Computed properties of RuPdP (P4/nmm)

RuPdP was modelled from CoPdP (P4/nmm) by replacing Co by Ru.

How was it computed?
Structure relaxed by r2SCAN in our DFT code. Relaxed separately: PBEsol (our DFT code).

Computing times, on virtual CPUs of a shared Intel Xeon server
Method | k-points | One run
r2SCAN (our DFT code) | 10×10×7 | 85 s on 1 CPU
PBEsol (our DFT code) | 10×10×7 | 75 s on 1 CPU
r2SCAN+rVV10 (our DFT code) | 10×10×7 | 62 s on 1 CPU
mBEEF (VASP) | 10×10×7 | not given
HSE06 (our DFT code) | 8×8×6 | 91 s on 4 CPUs
PBEsol+DMFT (w2dynamics) | 12×12×8 | not given
One run is the wall time to compute the 6-atom cell from scratch, at fixed geometry with those k-points, plus any analysis of its bands, orbitals and charges, which differs between methods. DMFT's k-points and times are for primitive cells, which can have fewer atoms, and one run covers its bands and all the iterations of its loop.

A machine-learned potential finds that this structure, once disturbed, distorts and gains at least 9 meV per atom. The formation energy's elemental references include orthorhombic P. The plasma energy is the unscreened one, from the bands' slopes on the Fermi surface, which was sampled on a fine grid of its own, and not on the k-mesh. It is not the plasmon's energy, which is shifted by transitions between bands. Among metals that have been measured, Drude fits to optical data mostly come within 10% of such values for simple and noble metals. They are up to about 40% lower for transition metals and their compounds, and lower still for strongly correlated ones. The mean over directions is a root mean square. The product ρλ of resistivity and mean free path follows from the Fermi surface alone, which was sampled on a fine grid of its own, and not on the k-mesh. It assumes one mean free path λ for all electrons, and gives neither ρ nor λ by itself. The smaller it is, the less resistivity a thin film's or wire's surfaces add. As a guide to real films it is rough: among metals that have been measured, fits to resistivity against thickness match it for some, and are larger for most, at times tenfold. The mean over directions is a harmonic one.

Where are the atoms?
{"space_group": "P4/nmm (No. 129, origin choice 1)", "abc_angstrom": [3.923, 3.923, 5.751], "angles": [90, 90, 90], "sites": [["P", "2c", 0, 0.5, 0.2082], ["Ru", "2a", 0, 0, 0], ["Pd", "2c", 0.5, 0, 0.4032]]}

What does the calculation predict?
Method | Formation energy (eV/atom) | Volume per atom (Å³) | Drude plasma energy (mean over directions), in eV | Resistivity times mean free path, ρλ (mean over directions), in 10⁻¹⁶ Ω m²
r2SCAN | −0.524 | 14.75 | 4.41 | 11.5
PBEsol | −0.496 | 14.30 | 4.32 | 10.1

It has no band gap in r2SCAN, and the states at the Fermi level are mainly Ru d and Pd d. It has none in HSE06 either. Dynamical mean-field theory (PBEsol+DMFT in w2dynamics; U = 5.1 eV and J = 0.7 eV on Pd d; U = 4.7 eV and J = 0.62 eV on Ru d; a static U of 2 eV on P p) describes the paramagnet at 600 K. Such results depend on U and J, and some true Mott insulators stay metals. The paramagnet is a Fermi liquid. It has a mass enhancement of 1.1 and no large unscreened d moment.

What is known of its stability?
At 0 K, PBEsol finds no imaginary vibration at the zone centre, though the machine-learned potential MACE-MPA-0 finds it unstable, with imaginary vibration in a supercell of 48 atoms (down to 35i cm⁻¹).